Computed properties of Ga2NBr (P3m1)

Ga2NBr was derived from Ga2PI (P3m1; itself made from GaSe by substitution) by replacing P by N, then replacing I by Br.

How was it computed?
We optimised the atoms and lattice with plane-wave rVV10 in the DFT code, keeping the symmetry. We then ran the hybrid HSEsol on the result.

Computing times, on virtual CPUs of a shared Intel Xeon (Granite Rapids) server
Method | k-points | One run
rVV10 | 11×11×1 | 3 min on 1 CPU
r2SCAN | 11×11×1 | 1.7 min on 1 CPU
HSEsol | 6×6×1 | 99 s on 6 CPUs
One run is the wall time to compute the 16-atom cell from scratch, at fixed geometry with those k-points, plus any analysis of its bands, orbitals and charges, which differs between methods.

A machine-learned potential finds that this structure, once disturbed, distorts and gains at least 90 meV per atom. The formation energy's elemental references include the Br2 molecule. The geometry comes from the rVV10 functional, which tends to make lattice constants too large, by up to about 3%.

What does the calculation predict?
Property | Method and value
Band gap (eV) | rVV10 gives 0.06, HSEsol gives 0.31
Formation energy (eV/atom) | rVV10 gives −0.287
Volume per atom (Å³) | rVV10 gives 21.23
Highest TO phonon at Γ (cm⁻¹) | rVV10 gives 587

What is known of its stability?
At 0 K, rVV10 finds it unstable, with imaginary vibration at the zone centre (down to 26i cm⁻¹).

Where are the atoms?
data_Ga2NBr
_symmetry_space_group_name_H-M 'P3m1'
_symmetry_Int_Tables_number 156
_cell_length_a 3.343
_cell_length_b 3.343
_cell_length_c 35.093
_cell_angle_alpha 90
_cell_angle_beta 90
_cell_angle_gamma 120
loop_
_atom_site_label
_atom_site_fract_x
_atom_site_fract_y
_atom_site_fract_z
N1 0 0 0.6934
N2 0.6667 0.3333 0.9349
N3 0.6667 0.3333 0.0444
N4 0.3333 0.6667 0.4522
Ga1 0.3333 0.6667 0.1942
Ga2 0 0 0.5452
Ga3 0.6667 0.3333 0.693
Ga4 0 0 0.044
Ga5 0.3333 0.6667 0.3035
Ga6 0.6667 0.3333 0.7863
Ga7 0 0 0.9342
Ga8 0 0 0.4516
Br1 0 0 0.3579
Br2 0 0 0.1403
Br3 0.3333 0.6667 0.5994
Br4 0 0 0.8406